Orthorhombic MgBe2H6 from first principles

This crystal was built from BeF2 (P6222) by replacing 33.3% of the Be by Zn in an ordered pattern, then replacing F by H, then replacing Zn by Mg.

PBEsol: plane-wave DFT (VASP), gave the structure
HSE06@PBE: hybrid DFT (GPAW), at the PBEsol geometry
PET-MAD-S 1.6: machine-learned potential, relaxed for itself
mBJ: DFT with a model potential (VASP), at the PBEsol geometry

Computing times, on virtual CPUs of a shared server
Method | k-points | One run
PBEsol (VASP) | 9×9×7 | not given
mBJ (VASP) | 9×9×7 | not given
HSE06@PBE (GPAW) | 5×5×4 | 4 min on 2 CPUs
PET-MAD-S 1.6 | n/a | under 1 s on 1 CPU
One run is the wall time to compute the 9-atom cell from scratch, at fixed geometry with those k-points, plus any analysis of its bands, orbitals and charges, which differs between methods.

An atom moved by 0.9 Å as the cell relaxed, so its bonds may not be those that it was built with. A machine-learned potential finds that this structure, once disturbed, distorts and gains at least 27 meV per atom. The HSE06@PBE k-mesh misses a band edge, which was reached by a step of 0.08 eV along the PBEsol bands.

data_MgBe2H6
_symmetry_space_group_name_H-M 'C222'
_symmetry_Int_Tables_number 21
_cell_length_a 4.276
_cell_length_b 8.16
_cell_length_c 4.926
_cell_angle_alpha 90
_cell_angle_beta 90
_cell_angle_gamma 90
loop_
_atom_site_label
_atom_site_fract_x
_atom_site_fract_y
_atom_site_fract_z
Mg1 0 0.5 0
Be1 0.25 0.25 0.3374
H1 0.1822 0.1098 0.1787
H2 0 0.3084 0.5

Mg has 4 H at 1.85 Å; Be has 4 H at 1.42 Å.

Band gap (eV): PBEsol gives 4.73, HSE06@PBE gives 6.05, mBJ gives 6.91
Formation energy (eV/atom): PBEsol gives −0.041, PET-MAD-S 1.6 gives −0.047
Volume per atom (Å³): PBEsol gives 9.55, PET-MAD-S 1.6 gives 11.06
Harmonic-mean hole mass (m_e): mBJ gives 1.68

In PBEsol the gap is indirect; the valence edge is mainly H s and Be p.

At 0 K, PET-MAD-S 1.6 finds it unstable, with imaginary vibration at the zone centre (down to 382i cm⁻¹).